Relaxed structures: MgCd2ZnTe4

The amount of Bi in MgCd2ZnTe4 was varied, by putting it in place of one Te atom in cells of 32, 16 and 8 atoms. In each cell the atoms and the lattice relaxed.

MgCd2ZnTe4 (I-4), relaxed in SCAN (GPAW):
{"group": "I-4", "cell": {"a": 6.381, "c": 12.768}, "sites": [["Cd", "2b", 0, 0, 0.5], ["Cd", "2d", 0, 0.5, 0.75], ["Mg", "2a", 0, 0, 0], ["Te", "8g", 0.2356, 0.7396, 0.1293], ["Zn", "2c", 0, 0.5, 0.25]]}

Bi substituting for Te in MgCd2ZnTe4 (I-4), 6.25% Bi, spin-polarized, relaxed in PBEsol (VASP):
32
Lattice="6.3669 6.3649 -0.0004 -6.3676 6.3656 -0.0084 0.0082 -6.3741 12.8449" pbc="T T T"
Cd 3.205 3.196 0.02
Mg -0.013 12.709 0.007
Te -1.549 1.648 1.621
Te -4.865 4.684 1.647
Te 1.502 4.749 1.618
Te -1.485 8.016 1.645
Zn 0.004 3.169 3.1
Cd -3.197 6.369 3.185
Cd 3.173 6.365 3.216
Zn -0.006 9.544 3.206
Te -1.506 4.665 4.729
Bi 1.541 1.742 4.773
Te 4.842 4.693 4.766
Te 1.524 8.05 4.757
Mg -3.167 3.173 6.406
Cd 0.01 6.348 6.393
Cd 0.037 0.015 6.458
Mg 3.246 3.212 6.544
Te 1.683 -1.572 8.095
Te -1.706 1.506 8.09
Te 4.734 1.488 8.115
Te 1.675 4.868 8.108
Zn 3.19 -0.038 9.619
Cd -0.016 3.176 9.6
Cd 0.023 -3.213 9.678
Zn -3.196 0.014 9.672
Te 1.652 1.491 11.121
Te -1.66 -1.516 11.18
Te -4.702 1.496 11.241
Te -1.649 4.849 11.174
Mg 0.008 0.013 12.795
Cd 3.155 3.157 12.796

Bi substituting for Te in MgCd2ZnTe4 (I-4), 12.5% Bi, relaxed in PBEsol (VASP):
16
Lattice="-3.1894 3.1937 -6.5577 3.1838 -3.1842 -6.5498 -6.2287 -6.2335 0.0016" pbc="T T T"
Cd -3.104 -6.283 -9.805
Zn 0.004 -3.132 -9.805
Cd -3.169 0.047 -9.804
Bi -4.711 -4.536 -8.277
Te -1.519 -1.63 -8.246
Mg -9.401 -3.049 -6.56
Cd -6.203 -6.202 -6.517
Mg -3.088 -3.078 -6.422
Te -4.568 -7.795 -4.886
Te -1.57 -4.786 -4.879
Te -4.648 -1.434 -4.852
Te -1.702 1.514 -4.871
Zn -3.08 -6.288 -3.327
Te -4.596 -4.789 -1.741
Te -1.634 -1.454 -1.719
Cd -3.11 -3.14 -0.027

Bi substituting for Te in MgCd2ZnTe4 (I-4), 25% Bi, relaxed in PBEsol (VASP):
8
Lattice="0.1111 -6.2877 0.0243 -6.2562 0.1117 -0.0223 -3.2057 3.2252 -6.6858" pbc="T T T"
Mg -9.278 -2.927 -6.56
Te -4.648 -1.428 -4.969
Te -7.929 1.622 -4.997
Zn -3.183 0.056 -3.376
Cd -6.256 -3.043 -3.291
Te -4.568 -4.72 -1.764
Bi -1.591 -1.36 -1.761
Cd -3.022 -3.091 -0.016

Bi substituting for Te in MgCd2ZnTe4 (I-4), 25% Bi, relaxed in PBE (Quantum ESPRESSO):
8
Lattice="0.0968 -6.4201 0.0165 -6.3864 0.0975 -0.0235 -3.2652 3.2762 -6.7735" pbc="T T T"
Mg -9.483 -3.012 -6.651
Te -8.102 1.645 -5.073
Te -4.739 -1.482 -5.044
Zn -3.24 0.036 -3.426
Cd -6.399 -3.127 -3.343
Te -4.686 -4.851 -1.784
Bi -1.615 -1.391 -1.773
Cd -3.101 -3.165 -0.032

Bi substituting for Te in MgCd2ZnTe4 (I-4), 25% Bi, relaxed in SCAN (GPAW):
8
Lattice="0.0991 -6.2955 0.0162 -6.2708 0.0996 -0.0124 -3.1966 3.2147 -6.6701" pbc="T T T"
Mg -9.302 -2.954 -6.551
Te -4.645 -1.442 -4.956
Te -7.939 1.604 -4.975
Zn -3.171 0.038 -3.363
Cd -6.279 -3.048 -3.279
Te -4.581 -4.744 -1.762
Bi -1.602 -1.384 -1.757
Cd -3.04 -3.094 -0.02
